Mg2In7 (P-31m)

The starting structure is a calculated one from the Alexandria database (agm005532564).

Method
We optimised the atoms and lattice with plane-wave r2SCAN in our DFT code, keeping the symmetry. For comparison we relaxed it with PBEsol (our DFT code) and the machine-learned potential PET-OMat-S.

Computing times, on virtual CPUs of a shared AMD EPYC server
Method | k-points | One run
r2SCAN (our DFT code) | 6×6×5 | 42 s on 1 CPU
r2SCAN (VASP) | 6×6×5 | not given
PBEsol (our DFT code) | 6×6×5 | 31 s on 1 CPU
r2SCAN (our DFT code, second run) | 6×6×5 | 23 s on 1 CPU
HSE06 (our DFT code) | 6×6×5 | 57 s on 6 CPUs
HSEsol (our DFT code) | 6×6×5 | 48 s on 6 CPUs
PET-OMat-S | n/a | under 1 s on 1 CPU
One run is the wall time to compute the 9-atom cell from scratch, at fixed geometry with those k-points, plus any analysis of its bands, orbitals and charges, which differs between methods.

The density of states is a broadened average over interpolated bands, and can be 20% or more from the value at the Fermi level itself.

Structure
The crystal is trigonal (P-31m). Its primitive cell in fractional coordinates:
a, b, c = 5.968, 5.968, 7.294 Å; α, β, γ = 90°, 90°, 120°
Mg 0.3333 0.6667 0
Mg 0.6667 0.3333 0
In 0 0 0
In 0.3373 0 0.3317
In 0.6627 0 0.6683
In 0 0.3373 0.3317
In 0 0.6627 0.6683
In 0.6627 0.6627 0.3317
In 0.3373 0.3373 0.6683

Properties
Formation energy (eV/atom): r2SCAN gives −0.043, PBEsol gives −0.040, PET-OMat-S gives −0.043
Volume per atom (Å³): r2SCAN gives 24.99, PBEsol gives 24.49, PET-OMat-S gives 26.02
Bulk modulus (GPa): PET-OMat-S gives 34
Density of states at E_F (states/eV per atom): r2SCAN gives 0.32, PBEsol gives 0.34
Highest phonon at Γ (cm⁻¹): PBEsol gives 193, PET-OMat-S gives 189

It has no band gap in r2SCAN, and the states at the Fermi level are mainly In p and In s. It has none in HSE06 or HSEsol either. With 8×8×6 k-points in place of 6×6×5, r2SCAN gives a density of states at E_F of 0.37 states/eV per atom.

Stability
At 0 K, PET-OMat-S finds no imaginary vibration in a supercell of 72 atoms.